Relaxed structures from a DFT study of S on O's site in HfO2 (Pca21)

They can include metastable forms and reference structures, such as a clean host or a free molecule. Learned potentials proposed many of the starting structures, and made any amorphous part.

A periodic cell (Hf32O63S), relaxed in r2SCAN:
96
Lattice="10.4923 0 0 5.2462 -10.0601 0 5.2462 0 -10.1175" pbc="T T T"
Hf 13.267 -6.234 -10.099
Hf 18.506 -6.203 -10.104
O 14.58 -9.909 -8.862
O 19.734 -9.917 -8.945
O 17.098 -5.204 -8.86
O 9.199 -4.72 -8.871
O 6.695 -0.226 -8.911
O 11.914 -0.192 -8.866
O 11.863 -5.218 -8.835
O 14.499 -4.855 -8.845
O 16.434 -7.901 -8.306
O 13.83 -7.24 -8.306
O 8.468 -7.07 -8.251
O 11.195 -2.884 -8.305
O 5.925 -2.841 -8.312
O 13.821 -2.177 -8.314
O 8.57 -2.132 -8.258
S 10.987 -8.044 -8.007
Hf 13.131 -8.999 -7.57
Hf 18.201 -8.858 -7.608
Hf 15.567 -6.201 -7.581
Hf 7.628 -3.805 -7.593
Hf 12.963 -3.848 -7.577
Hf 10.376 -1.201 -7.574
Hf 5.093 -1.123 -7.614
Hf 10.204 -5.893 -7.502
O 9.11 -9.856 -6.361
O 14.421 -9.904 -6.296
O 6.436 -5.207 -6.322
O 11.692 -5.168 -6.288
O 14.315 -4.852 -6.317
O 9.025 -4.742 -6.274
O 6.553 -0.27 -6.334
O 11.752 -0.173 -6.349
O 7.19 -7.889 -5.768
O 15.064 -7.203 -5.773
O 7.157 -2.872 -5.75
O 12.421 -2.833 -5.777
O 4.554 -2.161 -5.801
O 12.528 -7.963 -5.655
O 9.82 -2.162 -5.744
O 9.797 -7.068 -5.627
Hf 15.942 -8.893 -5.055
Hf 10.705 -8.836 -5.139
Hf 8.045 -1.19 -5.052
Hf 13.32 -1.153 -5.081
Hf 8.025 -6.196 -5.02
Hf 13.3 -6.214 -5.029
Hf 5.41 -3.845 -5.047
Hf 10.682 -3.824 -4.992
O 14.526 -9.871 -3.81
O 9.298 -9.844 -3.833
O 6.65 -5.215 -3.777
O 11.928 -5.212 -3.776
O 9.287 -4.826 -3.761
O 14.54 -4.846 -3.784
O 6.65 -0.19 -3.813
O 11.916 -0.192 -3.828
O 3.338 -2.168 -3.26
O 5.949 -7.911 -3.231
O 11.188 -7.89 -3.249
O 8.54 -7.177 -3.196
O 13.83 -7.195 -3.224
O 5.954 -2.856 -3.238
O 11.221 -2.862 -3.22
O 8.574 -2.188 -3.247
Hf 12.926 -8.886 -2.566
Hf 5.081 -1.152 -2.562
Hf 10.311 -1.184 -2.561
Hf 7.721 -8.902 -2.547
Hf 5.076 -6.217 -2.514
Hf 10.314 -6.214 -2.524
Hf 7.697 -3.872 -2.516
Hf 12.967 -3.86 -2.509
O 9.089 -9.876 -1.277
O 14.319 -9.894 -1.322
O 6.454 -5.242 -1.253
O 11.691 -5.222 -1.264
O 3.84 -4.864 -1.26
O 1.237 -0.248 -1.329
O 6.462 -0.196 -1.282
O 9.064 -4.857 -1.243
O 7.143 -7.921 -0.719
O 12.407 -7.895 -0.721
O 4.519 -7.227 -0.714
O 9.776 -7.211 -0.71
O 1.929 -2.889 -0.69
O 7.162 -2.883 -0.712
O 4.551 -2.181 -0.738
O 9.786 -2.175 -0.74
Hf 5.385 -8.973 -0.151
Hf 10.678 -8.894 -0.011
Hf 5.422 -3.857 -0.022
Hf 10.637 -3.87 -0.005
Hf 2.814 -1.202 -0.012
Hf 8.032 -1.184 -0.013

A periodic cell (Hf32O63S, charge +2), relaxed in r2SCAN:
96
Lattice="10.4923 0 0 5.2462 -10.0601 0 5.2462 0 -10.1175" pbc="T T T"
Hf 18.536 -6.202 -10.115
Hf 15.896 -3.885 -10.098
O 19.807 -9.821 -8.888
O 11.874 -5.13 -8.875
O 9.194 -4.668 -8.851
O 6.644 -0.247 -8.899
O 11.94 -0.163 -8.852
O 14.574 -9.867 -8.813
O 17.171 -5.212 -8.819
O 14.503 -5.053 -8.832
O 13.056 -7.42 -8.426
O 16.399 -7.845 -8.321
S 11.385 -7.718 -8.298
O 8.681 -7.151 -8.288
O 5.896 -2.892 -8.279
O 11.193 -2.861 -8.296
O 13.823 -2.189 -8.336
O 8.538 -2.055 -8.206
Hf 18.203 -8.853 -7.596
Hf 12.964 -3.857 -7.564
Hf 7.642 -3.752 -7.571
Hf 5.046 -1.163 -7.615
Hf 15.699 -6.128 -7.5
Hf 10.151 -5.829 -7.474
Hf 10.402 -1.202 -7.548
Hf 13.056 -9.262 -7.45
O 9.112 -9.833 -6.358
O 6.461 -5.17 -6.286
O 11.703 -5.181 -6.296
O 14.333 -4.855 -6.314
O 6.481 -0.275 -6.319
O 11.757 -0.157 -6.34
O 14.421 -9.971 -6.226
O 9.01 -4.728 -6.237
O 14.996 -7.261 -5.894
O 7.154 -7.837 -5.818
O 12.424 -2.836 -5.785
O 4.534 -2.161 -5.804
O 12.479 -7.992 -5.7
O 9.794 -7.125 -5.742
O 7.147 -2.851 -5.727
O 9.831 -2.189 -5.723
Hf 10.683 -8.841 -5.068
Hf 13.288 -6.24 -5.051
Hf 13.318 -1.159 -5.066
Hf 15.935 -8.896 -5.05
Hf 8.045 -6.208 -4.989
Hf 5.394 -3.817 -5.012
Hf 10.707 -3.828 -4.964
Hf 8.065 -1.24 -4.966
O 9.302 -9.865 -3.815
O 14.549 -9.881 -3.77
O 6.662 -5.21 -3.781
O 11.942 -5.232 -3.763
O 9.311 -4.851 -3.752
O 14.54 -4.864 -3.785
O 6.665 -0.19 -3.791
O 11.918 -0.197 -3.827
O 5.973 -7.887 -3.304
O 13.846 -7.225 -3.284
O 3.351 -2.183 -3.254
O 11.194 -7.888 -3.24
O 8.583 -7.196 -3.225
O 11.24 -2.878 -3.204
O 5.962 -2.845 -3.229
O 8.604 -2.204 -3.223
Hf 7.727 -8.907 -2.564
Hf 12.941 -8.888 -2.549
Hf 5.073 -6.23 -2.538
Hf 10.34 -6.209 -2.497
Hf 7.698 -3.869 -2.527
Hf 12.981 -3.868 -2.5
Hf 10.338 -1.206 -2.547
Hf 5.085 -1.149 -2.53
O 9.085 -9.864 -1.261
O 14.317 -9.918 -1.304
O 6.457 -5.223 -1.279
O 1.252 -0.253 -1.332
O 6.463 -0.186 -1.264
O 11.704 -5.228 -1.234
O 3.855 -4.867 -1.249
O 9.078 -4.818 -1.25
O 7.092 -7.89 -0.843
O 4.494 -7.258 -0.786
O 12.392 -7.873 -0.724
O 9.717 -7.21 -0.674
O 1.931 -2.893 -0.661
O 7.16 -2.855 -0.727
O 4.54 -2.158 -0.708
O 9.808 -2.173 -0.7
Hf 5.38 -8.996 -0.211
Hf 7.955 -6.173 -0.113
Hf 10.671 -8.883 -0.007
Hf 5.426 -3.832 -0.021
Hf 2.813 -1.193 -0.013
Hf 8.033 -1.184 -0.01

A periodic cell (Hf32O63S, charge +4), relaxed in r2SCAN:
96
Lattice="10.4923 0 0 5.2462 -10.0601 0 5.2462 0 -10.1175" pbc="T T T"
Hf 8.011 -1.199 -10.101
Hf 13.291 -1.186 -10.114
O 9.086 -4.562 -8.991
O 11.903 -9.991 -8.877
O 14.651 -9.924 -8.858
O 11.825 -5.245 -8.921
O 14.479 -4.874 -8.865
O 19.818 -9.787 -8.842
O 17.097 -5.206 -8.848
O 11.958 -0.186 -8.844
O 16.503 -7.842 -8.351
O 13.725 -7.291 -8.361
O 5.917 -2.767 -8.364
O 11.145 -2.963 -8.304
O 13.813 -2.136 -8.294
O 8.787 -7.094 -8.237
O 8.492 -2.016 -8.189
Hf 10.17 -5.596 -7.704
Hf 13.256 -9.104 -7.641
Hf 18.194 -8.856 -7.584
Hf 15.551 -6.197 -7.593
Hf 12.967 -3.839 -7.612
Hf 7.559 -3.743 -7.603
Hf 10.422 -1.232 -7.566
Hf 5.066 -1.119 -7.558
S 10.969 -7.732 -6.931
O 9.088 -9.865 -6.281
O 14.444 -9.907 -6.288
O 6.394 -5.194 -6.333
O 11.673 -5.149 -6.332
O 9.008 -4.76 -6.322
O 14.316 -4.811 -6.331
O 6.594 -0.257 -6.306
O 11.751 -0.154 -6.334
O 12.322 -7.782 -6.037
O 7.179 -7.833 -5.81
O 9.944 -7.29 -5.765
O 14.951 -7.253 -5.834
O 12.418 -2.843 -5.816
O 9.833 -2.181 -5.765
O 4.566 -2.12 -5.767
O 7.144 -2.884 -5.733
Hf 8.102 -1.237 -5.059
Hf 15.948 -8.885 -5.032
Hf 7.948 -6.142 -5.033
Hf 13.348 -6.098 -5.024
Hf 5.396 -3.818 -5.034
Hf 10.684 -3.827 -4.994
Hf 13.261 -1.204 -5.043
Hf 10.65 -9.203 -4.877
O 14.529 -9.887 -3.8
O 6.655 -5.229 -3.813
O 11.917 -5.231 -3.793
O 9.292 -4.893 -3.822
O 14.535 -4.872 -3.811
O 6.673 -0.282 -3.765
O 11.921 -0.182 -3.797
O 9.272 -9.969 -3.715
O 11.24 -7.939 -3.338
O 8.608 -7.261 -3.349
O 13.833 -7.238 -3.315
O 3.341 -2.232 -3.257
O 8.605 -2.221 -3.272
O 5.965 -7.902 -3.235
O 5.939 -2.917 -3.182
O 11.226 -2.869 -3.245
Hf 10.332 -6.246 -2.557
Hf 10.32 -1.207 -2.554
Hf 7.711 -8.894 -2.503
Hf 12.963 -8.896 -2.536
Hf 5.072 -6.234 -2.521
Hf 7.723 -3.881 -2.536
Hf 12.945 -3.871 -2.501
Hf 5.061 -1.259 -2.442
O 14.333 -9.891 -1.285
O 6.484 -5.243 -1.311
O 11.698 -5.246 -1.269
O 3.846 -4.886 -1.304
O 9.097 -4.865 -1.291
O 1.206 -0.248 -1.29
O 6.462 -0.194 -1.262
O 9.052 -9.895 -1.224
O 12.421 -7.878 -0.752
O 9.751 -7.253 -0.79
O 7.09 -7.9 -0.711
O 4.522 -7.211 -0.704
O 1.911 -2.882 -0.704
O 7.154 -2.85 -0.727
O 4.493 -2.176 -0.677
O 9.771 -2.18 -0.737
Hf 5.35 -8.981 -0.177
Hf 5.441 -3.85 -0.118
Hf 10.702 -8.892 -0.029
Hf 8.036 -6.232 -0.045
Hf 13.244 -6.175 -0.021
Hf 10.633 -3.878 -0.03

A periodic cell (Hf32O63S, charge -2), relaxed in r2SCAN:
96
Lattice="10.4923 0 0 5.2462 -10.0601 0 5.2462 0 -10.1175" pbc="T T T"
Hf 15.922 -8.887 -10.076
Hf 13.274 -6.23 -10.111
Hf 18.517 -6.187 -10.109
Hf 15.865 -3.878 -10.116
Hf 13.17 -1.302 -9.978
O 19.78 -9.955 -8.913
O 17.102 -5.198 -8.868
O 11.837 -5.147 -8.87
O 14.493 -4.881 -8.883
O 9.208 -4.662 -8.915
O 6.72 -0.232 -8.891
O 12.001 -0.016 -8.862
O 14.615 -9.964 -8.84
O 11.482 -2.503 -8.793
O 16.439 -7.844 -8.281
O 13.833 -7.261 -8.326
O 8.49 -7.026 -8.259
O 5.95 -2.846 -8.307
O 8.609 -2.168 -8.243
O 13.869 -2.196 -8.217
S 11.019 -7.978 -8.021
Hf 13.141 -9.018 -7.566
Hf 18.239 -8.804 -7.598
Hf 15.541 -6.168 -7.589
Hf 7.634 -3.833 -7.596
Hf 5.103 -1.139 -7.594
Hf 10.262 -5.768 -7.49
Hf 12.771 -3.822 -7.502
Hf 10.392 -1.382 -7.474
O 14.433 -9.913 -6.284
O 9.129 -9.83 -6.346
O 6.434 -5.217 -6.34
O 14.329 -4.823 -6.333
O 6.559 -0.267 -6.328
O 11.766 -0.2 -6.347
O 11.837 -5.394 -6.21
O 8.972 -4.789 -6.248
O 7.181 -7.912 -5.752
O 15.07 -7.21 -5.773
O 7.156 -2.872 -5.762
O 4.574 -2.126 -5.759
O 12.447 -2.819 -5.718
O 12.561 -8.017 -5.627
O 9.795 -7.085 -5.6
O 9.788 -2.115 -5.632
Hf 15.933 -8.927 -5.061
Hf 10.721 -8.821 -5.13
Hf 5.388 -3.852 -5.079
Hf 10.702 -3.865 -5.124
Hf 13.329 -1.117 -5.069
Hf 8.018 -6.225 -5.019
Hf 13.325 -6.233 -5.025
Hf 8.03 -1.178 -5.029
O 14.518 -9.868 -3.776
O 9.294 -9.835 -3.816
O 6.618 -5.24 -3.811
O 11.919 -5.211 -3.762
O 14.526 -4.851 -3.798
O 9.281 -4.84 -3.795
O 6.641 -0.195 -3.781
O 11.909 -0.185 -3.816
O 5.931 -2.867 -3.285
O 3.321 -2.155 -3.263
O 5.939 -7.914 -3.238
O 11.183 -7.891 -3.238
O 8.526 -7.178 -3.176
O 13.818 -7.214 -3.193
O 11.2 -2.855 -3.22
O 8.551 -2.188 -3.249
Hf 7.704 -3.897 -2.595
Hf 5.075 -1.161 -2.563
Hf 7.7 -8.901 -2.527
Hf 12.919 -8.907 -2.511
Hf 5.054 -6.229 -2.529
Hf 10.317 -6.2 -2.541
Hf 12.93 -3.837 -2.525
Hf 10.266 -1.218 -2.524
O 9.054 -9.878 -1.26
O 14.264 -9.924 -1.271
O 6.459 -5.269 -1.286
O 11.678 -5.216 -1.261
O 3.831 -4.873 -1.293
O 9.057 -4.862 -1.276
O 1.208 -0.254 -1.312
O 6.395 -0.191 -1.246
O 7.173 -2.888 -0.903
O 4.503 -2.209 -0.813
O 7.13 -7.927 -0.715
O 12.394 -7.867 -0.716
O 4.513 -7.24 -0.72
O 9.767 -7.208 -0.712
O 1.915 -2.883 -0.687
O 9.757 -2.191 -0.694
Hf 5.354 -8.993 -0.128
Hf 5.455 -3.84 -0.104
Hf 2.829 -1.203 -0.002

A periodic cell (Hf32O63S, charge -4), relaxed in r2SCAN:
96
Lattice="10.4923 0 0 5.2462 -10.0601 0 5.2462 0 -10.1175" pbc="T T T"
Hf 15.905 -8.892 -10.11
Hf 13.294 -6.188 -10.096
Hf 18.507 -6.166 -10.105
Hf 15.882 -3.862 -10.116
Hf 13.177 -1.313 -9.989
O 14.604 -9.963 -8.856
O 19.77 -9.975 -8.948
O 14.49 -4.866 -8.876
O 9.2 -4.661 -8.89
O 6.732 -0.232 -8.862
O 11.981 -0.033 -8.907
O 17.091 -5.2 -8.842
O 11.816 -5.148 -8.844
O 11.451 -2.532 -8.778
O 16.422 -7.853 -8.328
O 13.808 -7.242 -8.32
O 8.472 -7.018 -8.28
O 5.939 -2.849 -8.294
O 8.596 -2.186 -8.207
O 13.846 -2.199 -8.208
S 10.976 -7.977 -8.02
Hf 18.269 -8.82 -7.694
Hf 13.119 -8.999 -7.572
Hf 15.536 -6.176 -7.603
Hf 5.1 -1.13 -7.61
Hf 7.617 -3.853 -7.549
Hf 12.753 -3.825 -7.482
Hf 10.364 -1.415 -7.47
Hf 10.214 -5.794 -7.449
O 9.117 -9.844 -6.385
O 11.773 -0.242 -6.377
O 14.423 -9.936 -6.32
O 6.369 -5.218 -6.311
O 14.297 -4.83 -6.328
O 6.543 -0.266 -6.323
O 11.807 -5.403 -6.184
O 8.913 -4.843 -6.202
O 17.693 -7.936 -5.94
O 15.02 -7.248 -5.865
O 7.15 -2.852 -5.759
O 4.557 -2.131 -5.765
O 12.432 -2.832 -5.696
O 12.552 -8.017 -5.616
O 9.784 -2.125 -5.618
O 9.751 -7.106 -5.543
Hf 15.964 -8.916 -5.171
Hf 10.704 -8.826 -5.133
Hf 10.684 -3.873 -5.075
Hf 13.336 -1.112 -5.073
Hf 13.34 -6.229 -5.021
Hf 5.384 -3.851 -5.029
Hf 8.028 -1.161 -5.034
Hf 7.912 -6.358 -4.888
O 9.306 -9.867 -3.88
O 14.516 -9.809 -3.828
O 6.696 -5.081 -3.81
O 9.314 -4.855 -3.762
O 14.56 -4.901 -3.79
O 6.649 -0.185 -3.788
O 11.853 -0.148 -3.824
O 6.206 -7.568 -3.731
O 11.947 -5.213 -3.743
O 5.938 -2.804 -3.27
O 3.316 -2.162 -3.274
O 8.578 -2.139 -3.251
O 11.203 -7.895 -3.231
O 13.862 -7.246 -3.191
O 11.211 -2.831 -3.187
O 8.558 -7.185 -3.074
Hf 7.751 -3.844 -2.591
Hf 5.049 -1.117 -2.574
Hf 12.931 -8.926 -2.52
Hf 10.328 -6.212 -2.523
Hf 12.941 -3.836 -2.511
Hf 10.304 -1.106 -2.53
Hf 7.478 -8.85 -2.438
Hf 5.085 -6.401 -2.435
O 14.221 -9.992 -1.271
O 9.059 -9.848 -1.285
O 6.489 -5.299 -1.275
O 11.694 -5.224 -1.253
O 3.86 -4.868 -1.291
O 9.083 -4.837 -1.265
O 6.394 -0.196 -1.27
O 1.322 -0.431 -1.227
O 7.171 -2.909 -0.878
O 4.512 -2.207 -0.812
O 12.409 -7.875 -0.727
O 9.798 -7.167 -0.667
O 9.768 -2.197 -0.677
O 7.178 -7.913 -0.616
O 4.485 -7.183 -0.617
O 1.96 -2.946 -0.638
Hf 5.391 -8.989 -0.205
Hf 5.445 -3.868 -0.12
Hf 2.848 -1.203 0

A periodic cell (Hf32O63S, charge -3, atomic moments summing to 0.8 μB), relaxed in r2SCAN:
96
Lattice="10.4923 0 0 5.2462 -10.0601 0 5.2462 0 -10.1175" pbc="T T T"
Hf 15.924 -8.888 -10.072
Hf 13.264 -6.232 -10.101
Hf 18.55 -6.195 -10.086
Hf 15.874 -3.885 -10.112
Hf 8.084 -1.212 -10.106
Hf 13.167 -1.314 -9.97
O 19.787 -9.962 -8.916
O 17.083 -5.212 -8.873
O 11.854 -5.119 -8.877
O 14.489 -4.877 -8.884
O 9.159 -4.566 -8.906
O 6.712 -0.232 -8.894
O 12.012 -0.004 -8.879
O 14.611 -9.953 -8.845
O 11.489 -2.491 -8.796
O 16.429 -7.853 -8.276
O 13.835 -7.252 -8.316
O 8.468 -7.025 -8.253
O 5.944 -2.852 -8.306
O 13.873 -2.189 -8.211
O 8.589 -2.133 -8.21
S 11.018 -7.946 -8.055
Hf 13.125 -9.015 -7.57
Hf 18.24 -8.804 -7.601
Hf 15.546 -6.164 -7.598
Hf 7.642 -3.853 -7.586
Hf 5.113 -1.139 -7.596
Hf 10.245 -5.753 -7.498
Hf 12.772 -3.819 -7.503
Hf 10.38 -1.401 -7.456
O 11.774 -0.195 -6.356
O 14.436 -9.907 -6.286
O 9.137 -9.818 -6.346
O 6.439 -5.223 -6.339
O 14.355 -4.804 -6.336
O 6.56 -0.263 -6.327
O 11.886 -5.388 -6.242
O 8.952 -4.736 -6.203
O 7.184 -7.908 -5.751
O 15.076 -7.205 -5.771
O 4.571 -2.118 -5.753
O 7.139 -2.856 -5.744
O 12.443 -2.806 -5.72
O 12.56 -8.015 -5.635
O 9.797 -7.074 -5.6
O 9.8 -2.109 -5.611
Hf 10.698 -3.899 -5.151
Hf 15.935 -8.929 -5.071
Hf 10.724 -8.813 -5.132
Hf 5.394 -3.846 -5.08
Hf 13.328 -1.116 -5.073
Hf 8.025 -6.22 -5.018
Hf 13.332 -6.224 -5.045
Hf 8.034 -1.176 -5.03
O 14.522 -9.869 -3.775
O 9.294 -9.836 -3.815
O 6.617 -5.239 -3.813
O 11.917 -5.224 -3.773
O 9.284 -4.85 -3.774
O 14.523 -4.851 -3.801
O 6.643 -0.194 -3.78
O 11.908 -0.191 -3.821
O 5.924 -2.874 -3.272
O 3.316 -2.158 -3.261
O 5.944 -7.92 -3.247
O 11.179 -7.897 -3.236
O 8.527 -7.186 -3.174
O 13.814 -7.218 -3.211
O 11.197 -2.871 -3.211
O 8.544 -2.19 -3.245
Hf 7.704 -3.904 -2.589
Hf 5.071 -1.167 -2.558
Hf 7.699 -8.908 -2.528
Hf 12.922 -8.903 -2.504
Hf 5.05 -6.238 -2.538
Hf 10.319 -6.205 -2.531
Hf 12.924 -3.846 -2.525
Hf 10.267 -1.231 -2.528
O 9.054 -9.885 -1.262
O 14.26 -9.941 -1.274
O 6.46 -5.289 -1.288
O 11.683 -5.212 -1.268
O 3.843 -4.884 -1.296
O 9.054 -4.869 -1.268
O 1.207 -0.265 -1.317
O 6.392 -0.194 -1.249
O 7.172 -2.897 -0.901
O 4.506 -7.281 -0.766
O 4.504 -2.213 -0.807
O 7.136 -7.937 -0.72
O 12.391 -7.861 -0.723
O 9.765 -7.209 -0.705
O 1.921 -2.885 -0.686
O 9.757 -2.2 -0.694
Hf 5.355 -9.007 -0.129
Hf 5.451 -3.867 -0.094

A periodic cell (Hf32O63S, charge -1, atomic moments summing to 0.7 μB), relaxed in r2SCAN:
96
Lattice="10.4923 0 0 5.2462 -10.0601 0 5.2462 0 -10.1175" pbc="T T T"
Hf 13.265 -6.225 -10.097
Hf 18.515 -6.193 -10.093
Hf 15.871 -3.872 -10.11
Hf 13.26 -1.202 -10.103
O 14.584 -9.903 -8.862
O 19.746 -9.926 -8.937
O 17.101 -5.194 -8.854
O 14.494 -4.864 -8.851
O 9.202 -4.686 -8.876
O 6.692 -0.225 -8.912
O 11.936 -0.136 -8.864
O 11.86 -5.195 -8.843
O 11.241 -2.752 -8.466
O 16.436 -7.881 -8.301
O 13.825 -7.24 -8.303
O 5.932 -2.845 -8.307
O 13.825 -2.192 -8.31
O 8.566 -2.124 -8.266
O 8.476 -7.048 -8.247
S 10.992 -8.016 -8.003
Hf 13.117 -8.992 -7.563
Hf 18.217 -8.83 -7.607
Hf 15.56 -6.185 -7.581
Hf 7.642 -3.807 -7.589
Hf 10.377 -1.192 -7.58
Hf 5.088 -1.134 -7.61
Hf 10.245 -5.825 -7.469
Hf 12.883 -3.855 -7.542
O 9.109 -9.857 -6.36
O 14.424 -9.896 -6.296
O 6.441 -5.215 -6.323
O 14.342 -4.839 -6.317
O 6.552 -0.281 -6.339
O 11.754 -0.176 -6.35
O 11.808 -5.35 -6.2
O 8.991 -4.768 -6.24
O 7.188 -7.9 -5.763
O 15.071 -7.208 -5.774
O 7.15 -2.873 -5.752
O 12.42 -2.838 -5.784
O 4.552 -2.156 -5.796
O 9.805 -2.161 -5.773
O 12.551 -8.008 -5.627
O 9.792 -7.086 -5.601
Hf 15.939 -8.901 -5.054
Hf 10.713 -8.837 -5.137
Hf 5.402 -3.853 -5.059
Hf 10.694 -3.869 -5.068
Hf 8.053 -1.194 -5.059
Hf 13.315 -1.151 -5.083
Hf 8.022 -6.21 -5.012
Hf 13.318 -6.227 -5.021
O 14.529 -9.878 -3.803
O 9.294 -9.846 -3.833
O 6.636 -5.225 -3.782
O 9.283 -4.834 -3.763
O 14.535 -4.849 -3.782
O 6.65 -0.201 -3.808
O 11.916 -0.19 -3.827
O 11.926 -5.224 -3.743
O 5.947 -2.861 -3.25
O 11.221 -2.854 -3.251
O 3.333 -2.169 -3.273
O 8.574 -2.192 -3.262
O 5.948 -7.91 -3.232
O 11.184 -7.9 -3.234
O 8.536 -7.178 -3.177
O 13.834 -7.209 -3.2
Hf 12.924 -8.896 -2.556
Hf 5.077 -1.157 -2.568
Hf 10.307 -1.203 -2.56
Hf 7.715 -8.901 -2.542
Hf 5.069 -6.218 -2.509
Hf 10.318 -6.205 -2.527
Hf 7.7 -3.878 -2.541
Hf 12.948 -3.853 -2.513
O 9.083 -9.87 -1.276
O 14.304 -9.903 -1.308
O 6.457 -5.246 -1.258
O 3.831 -4.864 -1.266
O 1.229 -0.246 -1.329
O 6.445 -0.194 -1.274
O 11.681 -5.216 -1.247
O 9.059 -4.853 -1.247
O 7.166 -2.874 -0.773
O 4.527 -2.184 -0.775
O 7.142 -7.922 -0.713
O 12.409 -7.884 -0.717
O 4.522 -7.226 -0.706
O 9.775 -7.202 -0.702
O 1.915 -2.879 -0.697
O 9.783 -2.179 -0.739
Hf 5.381 -8.974 -0.14
Hf 10.683 -8.879 -0.004
Hf 5.426 -3.839 -0.039
Hf 2.809 -1.197 -0.014

A periodic cell (Hf32O63S, charge +1, atomic moments summing to 0.8 μB), relaxed in r2SCAN:
96
Lattice="10.4923 0 0 5.2462 -10.0601 0 5.2462 0 -10.1175" pbc="T T T"
Hf 13.266 -6.23 -10.112
O 19.781 -9.87 -8.92
O 9.185 -4.707 -8.875
O 6.688 -0.194 -8.908
O 11.925 -0.195 -8.863
O 14.585 -9.906 -8.846
O 11.862 -5.211 -8.833
O 17.115 -5.23 -8.85
O 14.5 -4.87 -8.843
O 16.441 -7.886 -8.304
O 13.738 -7.265 -8.297
O 11.187 -2.894 -8.295
O 5.918 -2.849 -8.32
O 13.817 -2.16 -8.313
O 8.567 -7.122 -8.242
O 8.558 -2.119 -8.245
S 10.959 -7.942 -8.114
Hf 18.177 -8.879 -7.59
Hf 15.556 -6.203 -7.57
Hf 7.611 -3.801 -7.594
Hf 12.969 -3.839 -7.571
Hf 10.375 -1.21 -7.568
Hf 5.087 -1.145 -7.608
Hf 13.113 -9.049 -7.54
Hf 10.207 -5.801 -7.485
O 9.123 -9.835 -6.36
O 14.41 -9.912 -6.291
O 6.425 -5.209 -6.325
O 11.696 -5.146 -6.277
O 14.31 -4.854 -6.314
O 9.008 -4.72 -6.262
O 6.527 -0.24 -6.338
O 11.747 -0.169 -6.346
O 7.183 -7.886 -5.769
O 15.051 -7.21 -5.776
O 7.141 -2.858 -5.759
O 12.42 -2.821 -5.776
O 4.549 -2.163 -5.808
O 12.495 -7.95 -5.703
O 9.806 -7.081 -5.675
O 9.82 -2.155 -5.733
Hf 10.696 -8.835 -5.099
Hf 13.325 -1.152 -5.074
Hf 15.937 -8.889 -5.042
Hf 8.029 -6.203 -5.021
Hf 13.293 -6.219 -5.031
Hf 5.405 -3.847 -5.042
Hf 10.686 -3.809 -4.97
Hf 8.04 -1.2 -5.036
O 9.3 -9.85 -3.82
O 14.526 -9.876 -3.807
O 6.654 -5.22 -3.783
O 11.929 -5.215 -3.77
O 14.54 -4.851 -3.784
O 9.29 -4.836 -3.761
O 6.652 -0.189 -3.808
O 11.918 -0.195 -3.83
O 3.344 -2.171 -3.262
O 8.58 -2.198 -3.252
O 5.955 -7.919 -3.226
O 11.195 -7.89 -3.246
O 8.556 -7.188 -3.212
O 13.831 -7.203 -3.242
O 5.959 -2.861 -3.235
O 11.227 -2.868 -3.208
Hf 7.731 -8.908 -2.55
Hf 12.933 -8.886 -2.559
Hf 10.312 -1.193 -2.565
Hf 5.079 -6.221 -2.524
Hf 10.32 -6.21 -2.519
Hf 7.701 -3.879 -2.519
Hf 12.977 -3.862 -2.509
Hf 5.085 -1.161 -2.55
O 9.094 -9.875 -1.267
O 14.319 -9.909 -1.325
O 6.462 -5.244 -1.255
O 11.706 -5.233 -1.259
O 3.849 -4.869 -1.26
O 1.252 -0.267 -1.341
O 6.465 -0.197 -1.276
O 9.074 -4.855 -1.246
O 7.136 -7.92 -0.727
O 12.407 -7.896 -0.718
O 4.507 -7.238 -0.744
O 9.77 -7.212 -0.702
O 1.937 -2.897 -0.681
O 7.165 -2.875 -0.71
O 4.55 -2.18 -0.729
O 9.793 -2.18 -0.733
Hf 5.385 -8.992 -0.224
Hf 10.677 -8.895 -0.009
Hf 13.268 -6.204 -0.003
Hf 5.427 -3.855 -0.028
Hf 10.646 -3.878 -0.008
Hf 2.814 -1.203 -0.008
Hf 8.041 -1.188 -0.015
